Relaxed structures: Hf2N2IBr

A second layer was laid on a sheet of Hf2N2IBr, in different stackings. The atoms and the in-plane lattice relaxed, and the threefold axis kept the layers from sliding.

A sheet of Hf2N2IBr, relaxed in PBE+D3(BJ) (VASP):
6
Lattice="-3.6401 0 0 1.82 -3.1524 0 0 0 19.5475" pbc="T T F"
I -1.82 -1.051 6.265
Hf 0 0 8.474
N 0 -2.102 8.882
N 0 0 10.617
Hf 0 -2.102 11.028
Br -1.82 -1.051 12.998

A sheet of Hf2N2IBr, two layers, parallel, I over Br, relaxed in PBE+D3(BJ) (VASP):
12
Lattice="-3.6387 0 0 1.8194 -3.1512 0 0 0 30.1965" pbc="T T F"
I -1.819 -1.05 6.475
Hf 0 0 8.683
N 0 -2.101 9.092
N 0 0 10.826
Hf 0 -2.101 11.237
Br -1.819 -1.05 13.202
I -1.819 -1.05 16.997
Hf 0 0 19.203
N 0 -2.101 19.611
N 0 0 21.345
Hf 0 -2.101 21.757
Br -1.819 -1.05 23.726

A sheet of Hf2N2IBr, two layers, parallel, I over Hf, relaxed in PBE+D3(BJ) (VASP):
12
Lattice="-3.6391 0 0 1.8196 -3.1516 0 0 0 29.4965" pbc="T T F"
I -1.82 -1.051 6.347
Hf 0 0 8.556
N 0 -2.101 8.964
N 0 0 10.698
Hf 0 -2.101 11.109
Br -1.82 -1.051 13.072
I 0 -2.101 16.426
Hf -1.82 -1.051 18.63
N 0 0 19.039
N -1.82 -1.051 20.773
Hf 0 0 21.185
Br 0 -2.101 23.154

A sheet of Hf2N2IBr, two layers, turned 180°, I over Hf, relaxed in PBE+D3(BJ) (VASP):
12
Lattice="-3.6391 0 0 1.8196 -3.1516 0 0 0 29.4965" pbc="T T F"
I -1.82 -1.051 6.342
Hf 0 0 8.551
N 0 -2.101 8.959
N 0 0 10.693
Hf 0 -2.101 11.105
Br -1.82 -1.051 13.068
I 0 -2.101 16.431
Hf 0 0 18.635
N -1.82 -1.051 19.044
N 0 0 20.777
Hf -1.82 -1.051 21.189
Br 0 -2.101 23.159

A sheet of Hf2N2IBr, two layers, turned 180°, I over N, relaxed in PBE+D3(BJ) (VASP):
12
Lattice="-3.6392 0 0 1.8196 -3.1517 0 0 0 29.4965" pbc="T T F"
I -1.82 -1.051 6.349
Hf 0 0 8.557
N 0 -2.101 8.966
N 0 0 10.7
Hf 0 -2.101 11.111
Br -1.82 -1.051 13.074
I 0 0 16.424
Hf -1.82 -1.051 18.629
N 0 -2.101 19.037
N -1.82 -1.051 20.771
Hf 0 -2.101 21.183
Br 0 0 23.152
